Relaxed structures: ZrNb2N3

In ZrNb2N3, every Nb atom was replaced by V, Mo, Ta or W. Each began in the structure of ZrNb2N3, and the atoms and the lattice relaxed within its symmetry.

ZrNb2N3 (C2/m), unstable to distortion according to a learned potential, relaxed in PBE (VASP):
{"group": "C2/m", "cell": {"a": 13.813, "b": 3.17, "c": 6.308, "beta": 102.78}, "sites": [["N", "4i", 0.0008, 0, 0.7505], ["N", "4i", 0.1664, 0.5, 0.0853], ["N", "4i", 0.1692, 0.5, 0.5788], ["Nb", "2b", 0, 0.5, 0], ["Nb", "2d", 0, 0.5, 0.5], ["Nb", "4i", 0.1597, 0, 0.3304], ["Zr", "4i", 0.1648, 0, 0.8283]]}

ZrMo2N3 (C2/m), held on the lattice of ZrNb2N3, relaxed in PBE (VASP):
{"group": "C2/m", "cell": {"a": 13.813, "b": 3.17, "c": 6.309, "beta": 102.78}, "sites": [["Mo", "2b", 0, 0.5, 0], ["Mo", "2d", 0, 0.5, 0.5], ["Mo", "4i", 0.1503, 0, 0.3034], ["N", "4i", 0.0035, 0, 0.7502], ["N", "4i", 0.1637, 0.5, 0.0667], ["N", "4i", 0.1702, 0.5, 0.558], ["Zr", "4i", 0.1677, 0, 0.8063]]}
